Relaxed structures: In5Al3As8

In In5Al3As8, one As atom in 24 (site 3 of 8) was replaced by N, Si or S. All runs used one cell of 48 atoms, in which the atoms and the lattice relaxed.

In5Al3As8 (R3m), relaxed in PBE0:
{"group": "R3m", "cell": {"a": 4.2, "c": 82.435}, "sites": [["Al", "3a", 0, 0, 0.0313], ["Al", "3a", 0, 0, 0.1569], ["Al", "3a", 0, 0, 0.9057], ["As", "3a", 0, 0, 0.0016], ["As", "3a", 0, 0, 0.1271], ["As", "3a", 0, 0, 0.2479], ["As", "3a", 0, 0, 0.3735], ["As", "3a", 0, 0, 0.4991], ["As", "3a", 0, 0, 0.6249], ["As", "3a", 0, 0, 0.7504], ["As", "3a", 0, 0, 0.876], ["In", "3a", 0, 0, 0.28], ["In", "3a", 0, 0, 0.4056], ["In", "3a", 0, 0, 0.5311], ["In", "3a", 0, 0, 0.6567], ["In", "3a", 0, 0, 0.7823]]}

N substituting for As (site 3 of 8) in In5Al3As8 (R3m), 1 in 24, relaxed in r2SCAN:
48
Lattice="0 -7.2073 0.0001 -6.2417 -3.6037 0.0001 0 2.403 -27.3092" pbc="T T T"
In -2.044 -6.026 -26.388
In -4.197 -2.422 -26.388
In 0 -2.36 -26.388
As -2.036 -6.031 -23.762
As -4.205 -2.427 -23.762
As 0 -2.35 -23.762
In -4.161 -7.207 -22.862
In -2.081 -3.603 -22.862
In 0 0.001 -22.617
As -4.161 -7.207 -20.261
As -2.081 -3.603 -20.261
N 0 0 -20.246
Al 0 -5.24 -19.725
Al -4.538 -4.587 -19.725
Al -1.704 -0.983 -19.725
As -4.199 -4.783 -17.297
As 0 -4.848 -17.297
As -2.042 -1.179 -17.297
In -2.093 -5.999 -16.308
In -4.149 -2.395 -16.308
In 0 -2.416 -16.307
As -2.094 -5.998 -13.663
As -4.148 -2.395 -13.663
As 0 -2.418 -13.662
Al -4.161 -7.208 -12.91
Al -2.081 -3.604 -12.91
Al 0 0 -12.945
As -4.16 -7.208 -10.466
As -2.082 -3.605 -10.466
As 0 0.001 -10.492
In -4.167 -4.803 -9.497
In 0 -4.809 -9.497
In -2.074 -1.2 -9.497
As -4.165 -4.805 -6.872
As 0 -4.803 -6.872
As -2.076 -1.202 -6.872
In -2.081 -6.005 -5.899
In -4.16 -2.402 -5.899
In 0 -2.403 -5.884
As -2.081 -6.006 -3.253
As -4.161 -2.402 -3.254
As 0 -2.403 -3.233
Al -4.155 -7.211 -2.503
Al -2.087 -3.607 -2.503
Al 0 0.007 -2.504
As -4.136 -7.222 -0.056
As 0 -7.178 -0.057
As -2.106 -3.618 -0.056

N substituting for As (site 3 of 8) in In5Al3As8 (R3m), 1 in 24, relaxed in PBEsol (doubtful: it relaxed to a cell whose proportions differ from the given one's by over 8%):
48
Lattice="0 -7.1889 0.0002 -6.2262 -3.5945 0.0001 0 2.397 -27.2294" pbc="T T T"
In -2.037 -6.012 -26.298
In -4.189 -2.418 -26.298
In 0 -2.352 -26.298
As -2.032 -6.015 -23.683
As -4.195 -2.421 -23.683
As 0 -2.345 -23.683
In -4.151 -7.188 -22.776
In -2.076 -3.594 -22.776
In 0 0.001 -22.537
As -4.151 -7.189 -20.181
As -2.075 -3.594 -20.181
N 0 0 -20.204
Al 0 -5.23 -19.688
Al -4.53 -4.573 -19.688
Al -1.696 -0.979 -19.688
As -4.184 -4.773 -17.259
As 0 -4.83 -17.259
As -2.042 -1.179 -17.259
In -2.084 -5.985 -16.269
In -4.142 -2.391 -16.269
In 0 -2.406 -16.268
As -2.089 -5.982 -13.632
As -4.137 -2.388 -13.632
As 0 -2.412 -13.63
Al -4.15 -7.189 -12.882
Al -2.076 -3.594 -12.882
Al 0 0.001 -12.92
As 0 0.002 -10.464
As -4.149 -7.19 -10.435
As -2.077 -3.595 -10.435
In -4.158 -4.79 -9.47
In 0 -4.796 -9.47
In -2.068 -1.196 -9.47
As -4.156 -4.793 -6.853
As 0 -4.791 -6.853
As -2.07 -1.199 -6.853
In -2.077 -5.99 -5.879
In -4.15 -2.395 -5.879
In 0 -2.397 -5.861
As -2.076 -5.991 -3.244
As -4.15 -2.396 -3.244
As 0 -2.397 -3.22
Al -4.145 -7.193 -2.494
Al -2.082 -3.598 -2.494
Al 0 0.007 -2.496
As -4.123 -7.205 -0.047
As 0 -7.157 -0.048
As -2.103 -3.611 -0.047

N substituting for As (site 3 of 8) in In5Al3As8 (R3m), 1 in 24, relaxed in PBE0:
48
Lattice="0 -7.2027 0.0001 -6.2378 -3.6014 0 0 2.4011 -27.283" pbc="T T T"
In -2.043 -6.023 -26.361
In -4.195 -2.422 -26.361
In 0 -2.359 -26.361
As -2.034 -6.029 -23.736
As -4.204 -2.427 -23.736
As 0 -2.348 -23.736
In -4.158 -7.203 -22.844
In -2.079 -3.601 -22.844
In 0 0 -22.593
As -4.159 -7.203 -20.248
As -2.079 -3.601 -20.248
N 0 0 -20.239
Al 0 -5.237 -19.708
Al -4.535 -4.584 -19.708
Al -1.702 -0.983 -19.708
As -4.196 -4.78 -17.279
As 0 -4.845 -17.279
As -2.041 -1.179 -17.279
In -2.091 -5.995 -16.295
In -4.147 -2.394 -16.295
In 0 -2.414 -16.295
As -2.093 -5.994 -13.654
As -4.145 -2.393 -13.654
As 0 -2.416 -13.653
Al -4.158 -7.203 -12.897
Al -2.08 -3.601 -12.897
Al 0 0 -12.932
As -4.157 -7.203 -10.45
As -2.08 -3.602 -10.451
As 0 0.001 -10.477
In -4.164 -4.8 -9.488
In 0 -4.805 -9.488
In -2.073 -1.199 -9.488
As -4.163 -4.802 -6.864
As 0 -4.801 -6.864
As -2.075 -1.201 -6.864
In -2.08 -6.002 -5.895
In -4.158 -2.4 -5.895
In 0 -2.402 -5.88
As -2.08 -6.002 -3.253
As -4.158 -2.401 -3.253
As 0 -2.401 -3.233
Al -4.153 -7.206 -2.499
Al -2.085 -3.605 -2.499
Al 0 0.007 -2.5
As -4.133 -7.217 -0.049
As 0 -7.173 -0.05
As -2.105 -3.616 -0.049

Si substituting for As (site 3 of 8) in In5Al3As8 (R3m), 1 in 24, relaxed in r2SCAN:
48
Lattice="0 -7.2747 -0.0004 -6.3019 -3.6374 -0.0002 -0.0001 2.4233 -27.5056" pbc="T T T"
In -2.103 -6.062 -26.673
In -4.199 -2.425 -26.672
In 0 -2.428 -26.672
As -2.086 -6.072 -24.057
As -4.216 -2.435 -24.057
As 0 -2.409 -24.057
In -4.201 -7.276 -23.081
In -2.101 -3.638 -23.081
In 0 -0.001 -22.982
As -4.202 -7.276 -20.44
As -2.101 -3.639 -20.439
Si 0 -0.001 -20.414
Al 0 -4.879 -19.768
Al -4.226 -4.836 -19.768
Al -2.076 -1.199 -19.768
As -4.189 -4.858 -17.288
As 0 -4.838 -17.288
As -2.113 -1.221 -17.288
In -2.09 -6.07 -16.331
In -4.212 -2.432 -16.331
In 0 -2.414 -16.331
As -2.099 -6.065 -13.672
As -4.203 -2.427 -13.672
As 0 -2.424 -13.672
Al -4.201 -7.276 -12.955
Al -2.101 -3.638 -12.955
Al 0 -0.001 -12.949
As -4.201 -7.276 -10.5
As -2.1 -3.638 -10.499
As 0 -0.001 -10.495
In -4.2 -4.851 -9.548
In 0 -4.849 -9.548
In -2.102 -1.214 -9.548
As -4.201 -4.85 -6.917
As 0 -4.85 -6.917
As -2.101 -1.213 -6.916
In -2.1 -6.062 -5.961
In -4.201 -2.425 -5.961
In 0 -2.425 -5.962
As -2.101 -6.062 -3.311
As -4.201 -2.425 -3.311
As 0 -2.425 -3.312
Al -4.201 -7.275 -2.582
Al -2.101 -3.637 -2.582
Al 0 0 -2.582
As -4.203 -7.273 -0.136
As -2.099 -3.636 -0.135
As 0 -0.002 -0.135

Si substituting for As (site 3 of 8) in In5Al3As8 (R3m), 1 in 24, relaxed in PBEsol (doubtful: it relaxed to a cell whose proportions differ from the given one's by over 8%):
48
Lattice="0 -7.2573 -0.0006 -6.2874 -3.6286 -0.0004 -0.0004 2.4168 -27.399" pbc="T T T"
In -2.099 -6.049 -26.564
In -4.19 -2.42 -26.564
In 0 -2.424 -26.564
As -2.079 -6.06 -23.957
As -4.209 -2.431 -23.957
As -0.001 -2.402 -23.957
In -4.192 -7.259 -22.99
In -2.097 -3.63 -22.99
In -0.001 -0.002 -22.887
As -4.192 -7.259 -20.357
As -2.096 -3.631 -20.357
Si -0.001 -0.002 -20.328
Al -0.001 -4.868 -19.703
Al -4.217 -4.826 -19.703
Al -2.072 -1.197 -19.703
As -4.179 -4.848 -17.224
As 0 -4.825 -17.224
As -2.109 -1.219 -17.224
In -2.084 -6.056 -16.272
In -4.204 -2.427 -16.271
In 0 -2.407 -16.272
As -2.093 -6.05 -13.623
As -4.194 -2.421 -13.622
As 0 -2.417 -13.622
Al -4.192 -7.258 -12.914
Al -2.096 -3.629 -12.913
Al 0 -0.001 -12.905
As -4.192 -7.258 -10.458
As -2.096 -3.629 -10.457
As 0 -0.001 -10.452
In -4.19 -4.839 -9.511
In 0 -4.837 -9.511
In -2.097 -1.21 -9.51
As -4.191 -4.838 -6.889
As 0 -4.838 -6.889
As -2.096 -1.21 -6.888
In -2.095 -6.048 -5.938
In -4.192 -2.419 -5.937
In 0 -2.419 -5.938
As -2.096 -6.048 -3.298
As -4.191 -2.42 -3.297
As 0 -2.42 -3.298
Al -4.192 -7.258 -2.575
Al -2.096 -3.629 -2.575
Al 0 0 -2.574
As -4.194 -7.256 -0.129
As -2.094 -3.628 -0.128
As 0 -0.003 -0.128

S substituting for As (site 3 of 8) in In5Al3As8 (R3m), 1 in 24, relaxed in r2SCAN:
48
Lattice="0 -7.2877 0.0024 -6.3096 -3.6438 0.0012 0 2.4384 -27.4855" pbc="T T T"
In -2.101 -6.062 -26.67
In -4.208 -2.419 -26.671
In 0 -2.416 -26.67
As -2.111 -6.065 -24.021
As -4.199 -2.422 -24.022
As 0 -2.436 -24.022
In -4.206 -7.284 -23.075
In -2.104 -3.641 -23.077
In 0 0.002 -23.134
As -4.208 -7.281 -20.431
As -2.101 -3.637 -20.432
S 0 0.007 -20.399
Al -4.208 -4.853 -19.7
Al 0 -4.855 -19.699
Al -2.102 -1.209 -19.701
As 0 -4.869 -17.275
As -4.222 -4.843 -17.276
As -2.088 -1.199 -17.277
In -2.113 -6.06 -16.305
In -4.196 -2.417 -16.306
In 0 -2.434 -16.306
As -2.106 -6.067 -13.661
As -4.203 -2.423 -13.662
As 0 -2.428 -13.661
Al -4.206 -7.283 -12.935
Al -2.103 -3.639 -12.936
Al 0 0.004 -12.945
As -4.207 -7.283 -10.489
As -2.103 -3.639 -10.49
As 0 0.005 -10.496
In -4.207 -4.853 -9.538
In 0 -4.855 -9.537
In -2.103 -1.209 -9.539
As -4.207 -4.856 -6.906
As 0 -4.856 -6.905
As -2.103 -1.212 -6.907
In -2.104 -6.07 -5.957
In -4.206 -2.426 -5.958
In 0 -2.426 -5.958
As -2.103 -6.072 -3.297
As -4.206 -2.428 -3.299
As 0 -2.429 -3.298
Al -4.206 -7.287 -2.582
Al -2.103 -3.643 -2.583
Al 0 0.001 -2.585
As -4.207 -7.285 -0.123
As -2.103 -3.642 -0.124
As 0 0.002 -0.126

S substituting for As (site 3 of 8) in In5Al3As8 (R3m), 1 in 24, relaxed in PBEsol (doubtful: it relaxed to a cell whose proportions differ from the given one's by over 8%):
48
Lattice="0 -7.2692 0.003 -6.2972 -3.6346 0.0015 0 2.4345 -27.3675" pbc="T T T"
In -2.095 -6.045 -26.55
In -4.203 -2.411 -26.552
In 0 -2.403 -26.55
As -2.108 -6.046 -23.912
As -4.19 -2.412 -23.913
As 0 -2.428 -23.912
In -4.198 -7.262 -22.97
In -2.1 -3.627 -22.972
In 0 0.007 -23.031
As -4.2 -7.264 -20.339
As -2.097 -3.629 -20.34
S 0 0.006 -20.323
Al 0 -4.854 -19.625
Al -4.207 -4.836 -19.625
Al -2.09 -1.202 -19.627
As 0 -4.859 -17.2
As -4.216 -4.829 -17.2
As -2.081 -1.194 -17.201
In -2.111 -6.043 -16.238
In -4.186 -2.408 -16.239
In 0 -2.429 -16.239
As -2.103 -6.051 -13.603
As -4.194 -2.416 -13.604
As 0 -2.423 -13.604
Al -4.198 -7.264 -12.886
Al -2.099 -3.629 -12.887
Al 0 0.005 -12.9
As 0 0.006 -10.451
As -4.199 -7.263 -10.44
As -2.099 -3.629 -10.441
In -4.199 -4.838 -9.496
In 0 -4.841 -9.495
In -2.098 -1.204 -9.498
As -4.199 -4.844 -6.874
As 0 -4.844 -6.873
As -2.098 -1.209 -6.875
In -2.1 -6.054 -5.93
In -4.198 -2.42 -5.932
In 0 -2.42 -5.929
As -2.099 -6.056 -3.282
As -4.198 -2.421 -3.283
As 0 -2.422 -3.28
Al -4.197 -7.267 -2.574
Al -2.1 -3.633 -2.575
Al 0 0.003 -2.577
As -4.197 -7.268 -0.115
As -2.101 -3.633 -0.117
As 0 0.006 -0.118
